Ho3Co3As5 (C2/m)

The starting structure is that of Ti3V3Ge5 (C2/m), with Ti replaced by Ho, V replaced by Co, and Ge replaced by As.

Method
VASP relaxed the atoms and the lattice in PBE, with PBE PAW potentials (Co, As, Ho_3), a 520 eV cutoff, Gaussian smearing of 0.1 eV and 5×4×5 k-points along the computed cell's own vectors. The spins are collinear and spin–orbit coupling is left out, so no moment has an orbital part. An atom's moment is the part within a sphere round it, so the atoms' moments needn't add up to the cell's. In a test, a search of spin orders like the one below ended with antiparallel spins for three in four known antiferromagnets, and with parallel ones for seven in eight ferromagnets.

Computing times, on virtual CPUs of a shared server
Method | k-points | Work | Runs | Total CPU time
PBE (VASP) | 5×4×5 | 1 cell of 22 atoms, relaxed | 5 | 9.4 h
A total includes any relaxation, mostly from another method's geometry, and further runs for band edges, spin states, other properties or references, whose cells and meshes can differ.

A machine-learned potential finds that the relaxed structure, once disturbed, distorts and gains about 46 meV per atom or more. The atoms moved far, or the cell changed much in shape, as it relaxed. So its bonds may not be those of the starting structure. The 4f electrons of Ho are frozen in the core, as in Ho³⁺, so no computed moment includes theirs. By Hund's rules the free ion has 10 μB, from spin and orbit together, and a crystal's field can lower that. The PBE formation energy is against the pure elements, each relaxed by the same method, and has no fitted corrections. In a test on known compounds, such values lay typically 0.05 eV per atom from measured enthalpies, and over 0.18 in one case of ten. It doesn't show whether the crystal is stable against other compounds.

Structure
The crystal is monoclinic (C2/m). Its 22-atom cell in JSON:
{"lattice_angstrom": [[0.0, 5.6335, 0.0], [-3.7218, 0.0, 7.9559], [9.3042, -2.8167, -0.4595]], "species": ["Co", "Co", "Co", "Co", "Co", "Co", "As", "As", "As", "As", "As", "As", "As", "As", "As", "As", "Ho", "Ho", "Ho", "Ho", "Ho", "Ho"], "fractional": [[0.9519, 0.768, 0.4024], [0.5495, 0.232, 0.5976], [0.0481, 0.232, 0.5976], [0.4505, 0.768, 0.4024], [0.4339, 0.7503, 0.8677], [0.5661, 0.2497, 0.1323], [0.3828, 0.4541, 0.7655], [0.6172, 0.5459, 0.2345], [0.1126, 0.5442, 0.2252], [0.8874, 0.4558, 0.7748], [0.2518, 0.0, 0.0], [0.7482, 0.0, 0.0], [0.1991, 0.9983, 0.3981], [0.8009, 0.0017, 0.6019], [0.2859, 0.6622, 0.5719], [0.7141, 0.3378, 0.4281], [0.3635, 0.0235, 0.7269], [0.6365, 0.9765, 0.2731], [0.171, 0.2948, 0.3419], [0.829, 0.7052, 0.6581], [0.0341, 0.7475, 0.0681], [0.9659, 0.2525, 0.9319]]}

Spin moments in μB, without the 4f electrons of Ho, in the same order of atoms:
PBE: 0.34 0.34 0.34 0.34 0.03 0.03 0.00 0.00 0.00 0.00 0.00 0.00 0.01 0.01 0.00 0.00 −0.02 −0.02 −0.01 −0.01 −0.03 −0.03

Results
Property | Method and value
Net spin moment of the 22-atom cell, without the 4f electrons of Ho | PBE gives 1.27 μB
Formation energy | PBE gives −0.665 eV/atom
Volume | PBE gives 18.52 Å³ per atom

In PBE the state given has parallel spins, and no gap or one of under 0.1 eV. Its spins started with sizes of 2.5 μB on Co. The crystal was first relaxed from a start with parallel spins, and two other patterns of signs were then tried at that geometry. The first state is the one given. The nearest other had no atom with a moment of 0.1 μB or more, with a net moment of 0.00 μB for this cell, and lay 7 meV per atom of Co above it. So small a difference leaves the true order open. The relaxation kept the symmetry of the atoms and their starting spins. Any distortions of under 0.02 Å were then averaged out.